Relaxed structures: Hf5C4O

In Hf5C4O, one C atom in 12 (site 1 of 2) was replaced by B or P. All runs used one cell of 30 atoms, in which the atoms and the lattice relaxed.

Hf5C4O (C2/m), relaxed in r2SCAN (VASP):
{"group": "C2/m", "cell": {"a": 10.807, "b": 3.264, "c": 8.002, "beta": 119.4}, "sites": [["C", "4i", 0.0996, 0.5, 0.8962], ["C", "4i", 0.2017, 0, 0.3051], ["Hf", "2a", 0, 0, 0], ["Hf", "4i", 0.1039, 0.5, 0.392], ["Hf", "4i", 0.2037, 0, 0.8077], ["O", "2c", 0, 0, 0.5]]}

Hf5C4O (C2/m), relaxed in PBEsol (Quantum ESPRESSO):
{"group": "C2/m", "cell": {"a": 10.755, "b": 3.25, "c": 7.962, "beta": 119.39}, "sites": [["C", "4i", 0.0996, 0.5, 0.8967], ["C", "4i", 0.2016, 0, 0.3045], ["Hf", "2a", 0, 0, 0], ["Hf", "4i", 0.1036, 0.5, 0.393], ["Hf", "4i", 0.2032, 0, 0.8066], ["O", "2c", 0, 0, 0.5]]}

B substituting for C (site 1 of 2) in Hf5C4O (C2/m), 1 in 12, relaxed in r2SCAN (VASP):
30
Lattice="5.417 -4.9116 0.0043 5.417 4.9116 0.0043 -3.9401 0 6.9846" pbc="T T T"
C 3.925 -3.275 0.721
C 3.938 0 0.721
C 3.925 3.275 0.721
Hf 2.469 -1.651 1.345
Hf 2.469 1.651 1.345
Hf 7.873 0 1.353
C 6.4 -1.623 2.136
B 0.991 0 2.122
C 6.4 1.623 2.136
Hf 5.001 0 2.732
Hf 4.98 -3.26 2.754
Hf 4.98 3.26 2.754
O 3.454 -1.642 3.511
O 8.843 0 3.508
O 3.454 1.642 3.511
Hf 1.893 -3.273 4.249
Hf 1.893 3.273 4.249
Hf 1.898 0 4.254
C 0.495 -1.644 4.868
C 5.912 0 4.856
C 0.495 1.644 4.868
Hf 4.436 -1.641 5.645
Hf -0.978 0 5.648
Hf 4.436 1.641 5.645
C 2.966 -3.271 6.253
C 2.97 0 6.271
C 2.966 3.271 6.253
Hf 1.479 -1.638 6.987
Hf 6.889 0 6.981
Hf 1.479 1.638 6.987

B substituting for C (site 1 of 2) in Hf5C4O (C2/m), 1 in 12, relaxed in PBEsol (Quantum ESPRESSO):
30
Lattice="5.3899 -4.8907 0.0051 5.3899 4.8907 0.0051 -3.9193 0 6.9487" pbc="T T T"
C 3.909 -3.261 0.715
C 3.919 0 0.715
C 3.909 3.261 0.715
Hf 2.461 -1.648 1.344
Hf 2.461 1.648 1.344
Hf 7.834 0 1.354
C 6.37 -1.619 2.122
B 0.986 0 2.109
C 6.37 1.619 2.122
Hf 4.945 -3.242 2.75
Hf 4.968 0 2.726
Hf 4.945 3.242 2.75
O 3.435 -1.633 3.492
O 8.802 0 3.491
O 3.435 1.633 3.492
Hf 1.891 -3.259 4.221
Hf 1.899 0 4.233
Hf 1.891 3.259 4.221
C 0.493 -1.636 4.846
C 5.882 0 4.837
C 0.493 1.636 4.846
Hf 4.414 -1.634 5.61
Hf -0.973 0 5.611
Hf 4.414 1.634 5.61
C 2.95 -3.258 6.228
C 2.953 0 6.244
C 2.95 3.258 6.228
Hf 6.854 0 6.942
Hf 1.474 -1.631 6.952
Hf 1.474 1.631 6.952

P substituting for C (site 1 of 2) in Hf5C4O (C2/m), 1 in 12, relaxed in r2SCAN (VASP):
30
Lattice="5.4446 -4.9462 -0.0062 5.4446 4.9462 -0.0062 -3.9738 0 7.057" pbc="T T T"
Hf 5.449 -1.647 -0.007
Hf 5.449 1.647 -0.007
C 3.967 -3.307 0.715
C 3.947 0 0.707
C 3.967 3.307 0.715
Hf 2.519 -1.74 1.269
Hf 2.519 1.74 1.269
Hf 7.895 0 1.365
C 6.439 -1.638 2.137
P 1.002 0 2.15
C 6.439 1.638 2.137
Hf 5.017 0 2.747
Hf 4.948 -3.14 2.801
Hf 4.948 3.14 2.801
O 8.863 0 3.543
O 3.463 -1.656 3.551
O 3.463 1.656 3.551
Hf 1.892 -3.309 4.291
Hf 1.892 3.309 4.291
Hf 1.923 0 4.432
C 0.483 -1.655 4.915
C 5.919 0 4.874
C 0.483 1.655 4.915
Hf 4.463 -1.642 5.687
Hf -0.993 0 5.689
Hf 4.463 1.642 5.687
C 2.974 -3.29 6.3
C 2.974 3.29 6.3
C 2.979 0 6.356
Hf 6.863 0 6.953

P substituting for C (site 1 of 2) in Hf5C4O (C2/m), 1 in 12, relaxed in PBEsol (Quantum ESPRESSO):
30
Lattice="5.4172 -4.9244 -0.005 5.4172 4.9244 -0.005 -3.9523 0 7.0206" pbc="T T T"
Hf 5.423 -1.641 -0.004
Hf 5.423 1.641 -0.004
C 3.952 -3.295 0.708
C 3.928 0 0.702
C 3.952 3.295 0.708
Hf 2.509 -1.732 1.273
Hf 2.509 1.732 1.273
Hf 7.862 0 1.368
C 6.407 -1.632 2.124
P 0.994 0 2.136
C 6.407 1.632 2.124
Hf 4.983 0 2.743
Hf 4.914 -3.132 2.796
Hf 4.914 3.132 2.796
O 3.436 -1.638 3.533
O 8.829 0 3.523
O 3.436 1.638 3.533
Hf 1.889 -3.291 4.259
Hf 1.889 3.291 4.259
Hf 1.927 0 4.403
C 0.482 -1.647 4.893
C 5.889 0 4.852
C 0.482 1.647 4.893
Hf 4.44 -1.635 5.654
Hf -0.987 0 5.652
Hf 4.44 1.635 5.654
C 2.958 -3.275 6.272
C 2.965 0 6.332
C 2.958 3.275 6.272
Hf 6.834 0 6.913
